Ti3NbC2N2 (Cmmm)

The starting structure is that of TiN (Fm-3m), with 1/4 of the Ti replaced by Nb and 1/2 of the N replaced by C in one ordered arrangement.

The geometry is from r2SCAN (our DFT code, 500 eV cutoff) under symmetry constraints. Values from PBEsol (our DFT code) follow a separate relaxation.

Computing times, on virtual CPUs of a shared AMD EPYC server
Method | k-points | One run
r2SCAN (our DFT code) | 7×7×11 | 39 s on 1 CPU
PBEsol (our DFT code) | 7×7×11 | 28 s on 1 CPU
r2SCAN+SOC (our DFT code) | 7×7×11 | 93 s on 2 CPUs
r2SCAN-L (VASP) | 7×7×11 | not given
HSE06 (our DFT code) | 6×6×9 | 65 s on 2 CPUs
HISS (our DFT code) | 6×6×9 | 72 s on 2 CPUs
One run is the wall time to compute the 8-atom cell from scratch, at fixed geometry with those k-points, plus any analysis of its bands, orbitals and charges, which differs between methods.

The formation energy's elemental references include diamond-cubic C. The resistivity is only the part that phonons cause in a perfect, ordered crystal, by the Boltzmann equation with harmonic phonons and no thermal expansion. In tests, half of 74 compounds measured 1.1 to 2 times r2SCAN's value, or 1.2 to 2.1 times PBEsol's, in part from their defects. A quarter measured more, carbides often several times as much, and a few about a third less than was computed. The mean over directions is the inverse of the mean conductivity, and is near a polycrystal's value.

data_Ti3NbC2N2
_symmetry_space_group_name_H-M 'Cmmm'
_symmetry_Int_Tables_number 65
_cell_length_a 6.118
_cell_length_b 8.639
_cell_length_c 3.06
_cell_angle_alpha 90
_cell_angle_beta 90
_cell_angle_gamma 90
loop_
_atom_site_label
_atom_site_fract_x
_atom_site_fract_y
_atom_site_fract_z
C1 0.2552 0 0.5
N1 0 0.2528 0
Ti1 0 0.5 0
Ti2 0.25 0.25 0.5
Nb1 0 0 0

At 0 K, r2SCAN finds no imaginary vibration in a supercell of 128 atoms.

Property | r2SCAN | PBEsol
Formation energy (eV/atom) | −1.402 | −1.346
Volume per atom (Å³) | 10.11 | 9.90
Resistivity from phonons at 300 K (mean over directions), in μΩ cm | 23.3 | 18.8
Bulk modulus (GPa) | n/a | 296

It has no band gap in r2SCAN, and the states at the Fermi level are mainly Ti d. It has none in HSE06 or HISS either. The tight-binding model GFN1-xTB disagrees on the volume per atom, giving 9.00 Å³.